Relaxed structures: Al11SiAs4Sb8

A second Si atom was put on Al sites at different distances from the first, in Si-doped Al3AsSb2. All runs used one cell of 24 atoms, in which the atoms and the lattice relaxed.

Al11SiAs4Sb8 (Cm), relaxed in r2SCAN:
{"group": "Cm", "cell": {"a": 14.683, "b": 8.58, "c": 12.676, "beta": 125.31}, "sites": [["Al", "2a", 0.164, 0, 0.6725], ["Al", "2a", 0.3315, 0, 0.3311], ["Al", "2a", 0.3323, 0.5, 0.3284], ["Al", "2a", 0.4965, 0.5, 0.0119], ["Al", "2a", 0.4977, 0, 0.0096], ["Al", "4b", 0.0773, 0.2503, 0.3243], ["Al", "4b", 0.2522, 0.2494, 0.9893], ["Al", "4b", 0.428, 0.2505, 0.675], ["As", "4b", 0.1276, 0.2468, 0.7476], ["As", "4b", 0.4566, 0.2481, 0.0833], ["Sb", "2a", 0.0427, 0, 0.4166], ["Sb", "2a", 0.044, 0.5, 0.4221], ["Sb", "2a", 0.2049, 0, 0.0743], ["Sb", "2a", 0.2058, 0.5, 0.0738], ["Sb", "2a", 0.3741, 0.5, 0.7554], ["Sb", "2a", 0.3771, 0, 0.7548], ["Sb", "4b", 0.2917, 0.2517, 0.4172], ["Si", "2a", 0.1625, 0.5, 0.6762]]}

Al11SiAs4Sb8 (Cm), relaxed in PBEsol:
{"group": "Cm", "cell": {"a": 14.637, "b": 8.561, "c": 12.624, "beta": 125.28}, "sites": [["Al", "2a", 0.1639, 0, 0.6726], ["Al", "2a", 0.3307, 0, 0.3305], ["Al", "2a", 0.3321, 0.5, 0.328], ["Al", "2a", 0.4967, 0.5, 0.0131], ["Al", "2a", 0.4979, 0, 0.0102], ["Al", "4b", 0.0774, 0.2506, 0.3248], ["Al", "4b", 0.2523, 0.2497, 0.9889], ["Al", "4b", 0.4282, 0.2501, 0.6753], ["As", "4b", 0.1278, 0.2486, 0.7467], ["As", "4b", 0.4568, 0.2479, 0.0835], ["Sb", "2a", 0.0428, 0, 0.4167], ["Sb", "2a", 0.0439, 0.5, 0.4227], ["Sb", "2a", 0.2043, 0, 0.073], ["Sb", "2a", 0.2055, 0.5, 0.0731], ["Sb", "2a", 0.3742, 0.5, 0.7558], ["Sb", "2a", 0.377, 0, 0.7549], ["Sb", "4b", 0.2916, 0.2519, 0.4173], ["Si", "2a", 0.1629, 0.5, 0.6762]]}

Al5SiAs2Sb4 (P1), close pair, relaxed in r2SCAN:
24
Lattice="-7.4005 -4.309 0.0112 7.3695 -4.256 -0.0105 -0.0308 -4.2832 10.272" pbc="T T T"
Si -7.295 -4.341 0.115
Al 0.127 -4.278 0.137
Sb -3.723 -6.427 2.542
Sb 3.622 -6.39 2.516
As -0.013 -8.608 2.552
As 0.034 -4.255 2.612
Al -2.393 -8.583 3.34
Si 1.078 -6.422 3.267
Al -2.371 -4.277 3.34
Al 1.134 -2.145 3.331
Sb 1.197 -6.411 5.904
Sb -2.486 -8.589 6.027
Sb -6.173 -6.437 5.993
Sb -2.497 -4.275 5.999
Al -1.243 -10.735 6.912
Al -4.979 -8.587 6.937
Al 2.396 -8.546 6.924
Al -1.253 -6.417 6.867
As -5.009 -8.59 9.443
As 2.386 -8.533 9.412
Sb -1.267 -6.427 9.532
Sb -1.247 -10.727 9.559
Al 3.483 -10.68 10.143
Al 3.536 -6.424 10.175

Al5SiAs2Sb4 (P1), close pair, relaxed in PBEsol:
24
Lattice="-7.3539 -4.2956 0.0154 7.3333 -4.2602 -0.0187 -0.0342 -4.2737 10.2314" pbc="T T T"
Si -7.251 -4.315 0.117
Al 0.139 -4.273 0.138
As 0.019 -8.575 2.539
Sb -3.689 -6.421 2.527
Sb 3.604 -6.394 2.495
As 0.049 -4.266 2.609
Al -2.366 -8.568 3.33
Si 1.079 -6.419 3.258
Al -2.353 -4.275 3.323
Al 1.133 -2.141 3.306
Sb 1.184 -6.405 5.876
Sb -2.468 -8.577 6.011
Sb -6.135 -6.42 5.962
Sb -2.486 -4.265 5.974
Al -1.228 -10.722 6.885
Al -4.955 -8.57 6.907
Al 2.381 -8.536 6.888
Al -1.254 -6.403 6.854
As -4.99 -8.576 9.407
As 2.378 -8.519 9.366
Sb -1.232 -10.702 9.523
Sb -1.258 -6.412 9.515
Al 3.45 -10.668 10.084
Al 3.509 -6.416 10.121

Al5SiAs2Sb4 (Cm), far pair, relaxed in r2SCAN:
{"group": "Cm", "cell": {"a": 14.618, "b": 8.673, "c": 12.563, "beta": 125.32}, "sites": [["Al", "2a", 0.1639, 0, 0.6754], ["Al", "2a", 0.3312, 0, 0.3295], ["Al", "2a", 0.3319, 0.5, 0.3316], ["Al", "2a", 0.4956, 0.5, 0.0126], ["Al", "4b", 0.0766, 0.2495, 0.3226], ["Al", "4b", 0.2517, 0.2498, 0.988], ["Al", "4b", 0.4293, 0.2501, 0.678], ["As", "4b", 0.1273, 0.2483, 0.7457], ["As", "4b", 0.4562, 0.2509, 0.0794], ["Sb", "2a", 0.0427, 0, 0.4157], ["Sb", "2a", 0.044, 0.5, 0.4194], ["Sb", "2a", 0.204, 0, 0.0712], ["Sb", "2a", 0.2046, 0.5, 0.0734], ["Sb", "2a", 0.3741, 0.5, 0.7545], ["Sb", "2a", 0.3806, 0, 0.7622], ["Sb", "4b", 0.2919, 0.2491, 0.4178], ["Si", "2a", 0.1624, 0.5, 0.6752], ["Si", "2a", 0.4991, 0, 0.0162]]}

Al5SiAs2Sb4 (Cm), far pair, relaxed in PBEsol:
{"group": "Cm", "cell": {"a": 14.578, "b": 8.64, "c": 12.512, "beta": 125.35}, "sites": [["Al", "2a", 0.1637, 0, 0.6755], ["Al", "2a", 0.3303, 0, 0.3285], ["Al", "2a", 0.3316, 0.5, 0.3319], ["Al", "2a", 0.4962, 0.5, 0.0145], ["Al", "4b", 0.077, 0.2502, 0.3231], ["Al", "4b", 0.2519, 0.2496, 0.9876], ["Al", "4b", 0.4298, 0.25, 0.6787], ["As", "4b", 0.1276, 0.2503, 0.7449], ["As", "4b", 0.4567, 0.2481, 0.0794], ["Sb", "2a", 0.0424, 0, 0.4151], ["Sb", "2a", 0.0439, 0.5, 0.42], ["Sb", "2a", 0.2029, 0, 0.0694], ["Sb", "2a", 0.2038, 0.5, 0.073], ["Sb", "2a", 0.3741, 0.5, 0.7554], ["Sb", "2a", 0.3801, 0, 0.7618], ["Sb", "4b", 0.2921, 0.2488, 0.4184], ["Si", "2a", 0.1624, 0.5, 0.6752], ["Si", "2a", 0.4984, 0, 0.0154]]}

Al3AsSb2 (Cm), relaxed in r2SCAN:
{"group": "Cm", "cell": {"a": 14.738, "b": 8.502, "c": 12.749, "beta": 125.28}, "sites": [["Al", "2a", 0.0023, 0, 0.6701], ["Al", "2a", 0.0023, 0.5, 0.6701], ["Al", "2a", 0.4875, 0, 0.9897], ["Al", "2a", 0.4876, 0.5, 0.9899], ["Al", "2a", 0.4914, 0.5, 0.3278], ["Al", "2a", 0.4914, 0, 0.3279], ["Al", "4b", 0.2527, 0.25, 0.3246], ["Al", "4b", 0.2544, 0.25, 0.6782], ["Al", "4b", 0.2619, 0.25, 0.0095], ["As", "4b", 0.374, 0.25, 0.9178], ["As", "4b", 0.3771, 0.25, 0.2497], ["Sb", "2a", 0.1203, 0.5, 0.2435], ["Sb", "2a", 0.1203, 0, 0.2437], ["Sb", "2a", 0.1253, 0, 0.583], ["Sb", "2a", 0.1253, 0.5, 0.5832], ["Sb", "2a", 0.1296, 0.5, 0.9238], ["Sb", "2a", 0.1297, 0, 0.9239], ["Sb", "4b", 0.3733, 0.25, 0.5819]]}

Al3AsSb2 (Cm), relaxed in PBEsol:
{"group": "Cm", "cell": {"a": 14.699, "b": 8.483, "c": 12.714, "beta": 125.31}, "sites": [["Al", "2a", 0.0022, 0.5, 0.6701], ["Al", "2a", 0.0023, 0, 0.6701], ["Al", "2a", 0.4876, 0, 0.9898], ["Al", "2a", 0.4876, 0.5, 0.9899], ["Al", "2a", 0.4914, 0, 0.3279], ["Al", "2a", 0.4914, 0.5, 0.3279], ["Al", "4b", 0.2526, 0.25, 0.3243], ["Al", "4b", 0.2543, 0.25, 0.6779], ["Al", "4b", 0.262, 0.25, 0.0096], ["As", "4b", 0.374, 0.25, 0.9177], ["As", "4b", 0.3773, 0.25, 0.25], ["Sb", "2a", 0.1203, 0, 0.2438], ["Sb", "2a", 0.1203, 0.5, 0.2437], ["Sb", "2a", 0.1252, 0, 0.583], ["Sb", "2a", 0.1252, 0.5, 0.5832], ["Sb", "2a", 0.1298, 0.5, 0.9239], ["Sb", "2a", 0.1298, 0, 0.924], ["Sb", "4b", 0.3733, 0.25, 0.5818]]}
